Relaxed structures: SnHfMoS6

Hydrostatic pressure was applied to SnHfMoS6. The atoms and the lattice relaxed at each pressure.

SnHfMoS6 (P3m1), unstable to distortion according to a learned potential, relaxed in rev-vdW-DF2 (CP2K):
{"group": "P3m1", "cell": {"a": 3.55, "c": 17.311}, "sites": [["Hf", "1a", 0, 0, 0.662], ["Mo", "1a", 0, 0, 0.3336], ["S", "1b", "1/3", "2/3", 0.0943], ["S", "1b", "1/3", "2/3", 0.4153], ["S", "1b", "1/3", "2/3", 0.7476], ["S", "1c", "2/3", "1/3", 0.252], ["S", "1c", "2/3", "1/3", 0.5762], ["S", "1c", "2/3", "1/3", 0.9146], ["Sn", "1a", 0, 0, 0.0044]]}

SnHfMoS6 (P3m1), at 2 GPa, relaxed in r2SCAN+rVV10 (our DFT code):
{"group": "P3m1", "cell": {"a": 3.501, "c": 16.987}, "sites": [["Hf", "1a", 0, 0, 0.6622], ["Mo", "1a", 0, 0, 0.3336], ["S", "1b", "1/3", "2/3", 0.0933], ["S", "1b", "1/3", "2/3", 0.4162], ["S", "1b", "1/3", "2/3", 0.7497], ["S", "1c", "2/3", "1/3", 0.251], ["S", "1c", "2/3", "1/3", 0.5745], ["S", "1c", "2/3", "1/3", 0.9153], ["Sn", "1a", 0, 0, 0.0043]]}

SnHfMoS6 (P3m1), at 2 GPa, relaxed in rVV10 (our DFT code):
{"group": "P3m1", "cell": {"a": 3.553, "c": 16.951}, "sites": [["Hf", "1a", 0, 0, 0.6623], ["Mo", "1a", 0, 0, 0.3333], ["S", "1b", "1/3", "2/3", 0.0954], ["S", "1b", "1/3", "2/3", 0.4168], ["S", "1b", "1/3", "2/3", 0.7506], ["S", "1c", "2/3", "1/3", 0.2498], ["S", "1c", "2/3", "1/3", 0.5738], ["S", "1c", "2/3", "1/3", 0.9135], ["Sn", "1a", 0, 0, 0.0044]]}

SnHfMoS6 (P3m1), at 2 GPa, relaxed in rev-vdW-DF2 (CP2K):
{"group": "P3m1", "cell": {"a": 3.523, "c": 16.811}, "sites": [["Hf", "1a", 0, 0, 0.6628], ["Mo", "1a", 0, 0, 0.3333], ["S", "1b", "1/3", "2/3", 0.0966], ["S", "1b", "1/3", "2/3", 0.4176], ["S", "1b", "1/3", "2/3", 0.7512], ["S", "1c", "2/3", "1/3", 0.2489], ["S", "1c", "2/3", "1/3", 0.5741], ["S", "1c", "2/3", "1/3", 0.9116], ["Sn", "1a", 0, 0, 0.004]]}

SnHfMoS6 (P3m1), at 4 GPa, relaxed in r2SCAN+rVV10 (our DFT code):
{"group": "P3m1", "cell": {"a": 3.478, "c": 16.624}, "sites": [["Hf", "1a", 0, 0, 0.6624], ["Mo", "1a", 0, 0, 0.3333], ["S", "1b", "1/3", "2/3", 0.0953], ["S", "1b", "1/3", "2/3", 0.4179], ["S", "1b", "1/3", "2/3", 0.752], ["S", "1c", "2/3", "1/3", 0.2487], ["S", "1c", "2/3", "1/3", 0.5727], ["S", "1c", "2/3", "1/3", 0.9133], ["Sn", "1a", 0, 0, 0.0043]]}

SnHfMoS6 (P3m1), at 4 GPa, relaxed in rVV10 (our DFT code):
{"group": "P3m1", "cell": {"a": 3.527, "c": 16.626}, "sites": [["Hf", "1a", 0, 0, 0.6626], ["Mo", "1a", 0, 0, 0.3332], ["S", "1b", "1/3", "2/3", 0.0971], ["S", "1b", "1/3", "2/3", 0.4186], ["S", "1b", "1/3", "2/3", 0.7529], ["S", "1c", "2/3", "1/3", 0.2477], ["S", "1c", "2/3", "1/3", 0.5721], ["S", "1c", "2/3", "1/3", 0.9116], ["Sn", "1a", 0, 0, 0.0043]]}

SnHfMoS6 (P3m1), at 4 GPa, relaxed in rev-vdW-DF2 (CP2K):
{"group": "P3m1", "cell": {"a": 3.498, "c": 16.493}, "sites": [["Hf", "1a", 0, 0, 0.6625], ["Mo", "1a", 0, 0, 0.3334], ["S", "1b", "1/3", "2/3", 0.0985], ["S", "1b", "1/3", "2/3", 0.4195], ["S", "1b", "1/3", "2/3", 0.7529], ["S", "1c", "2/3", "1/3", 0.2471], ["S", "1c", "2/3", "1/3", 0.5719], ["S", "1c", "2/3", "1/3", 0.91], ["Sn", "1a", 0, 0, 0.0041]]}

SnHfMoS6 (P3m1), at 6 GPa, relaxed in r2SCAN+rVV10 (our DFT code):
{"group": "P3m1", "cell": {"a": 3.457, "c": 16.361}, "sites": [["Hf", "1a", 0, 0, 0.6625], ["Mo", "1a", 0, 0, 0.3332], ["S", "1b", "1/3", "2/3", 0.0969], ["S", "1b", "1/3", "2/3", 0.4193], ["S", "1b", "1/3", "2/3", 0.7538], ["S", "1c", "2/3", "1/3", 0.247], ["S", "1c", "2/3", "1/3", 0.5712], ["S", "1c", "2/3", "1/3", 0.9119], ["Sn", "1a", 0, 0, 0.0043]]}

SnHfMoS6 (P3m1), at 6 GPa, relaxed in rVV10 (our DFT code):
{"group": "P3m1", "cell": {"a": 3.503, "c": 16.388}, "sites": [["Hf", "1a", 0, 0, 0.6628], ["Mo", "1a", 0, 0, 0.3331], ["S", "1b", "1/3", "2/3", 0.0984], ["S", "1b", "1/3", "2/3", 0.42], ["S", "1b", "1/3", "2/3", 0.7546], ["S", "1c", "2/3", "1/3", 0.2461], ["S", "1c", "2/3", "1/3", 0.5707], ["S", "1c", "2/3", "1/3", 0.9102], ["Sn", "1a", 0, 0, 0.0042]]}

SnHfMoS6 (P3m1), at 6 GPa, relaxed in rev-vdW-DF2 (CP2K):
{"group": "P3m1", "cell": {"a": 3.475, "c": 16.256}, "sites": [["Hf", "1a", 0, 0, 0.6626], ["Mo", "1a", 0, 0, 0.3333], ["S", "1b", "1/3", "2/3", 0.0999], ["S", "1b", "1/3", "2/3", 0.4209], ["S", "1b", "1/3", "2/3", 0.7545], ["S", "1c", "2/3", "1/3", 0.2455], ["S", "1c", "2/3", "1/3", 0.5704], ["S", "1c", "2/3", "1/3", 0.9087], ["Sn", "1a", 0, 0, 0.0041]]}
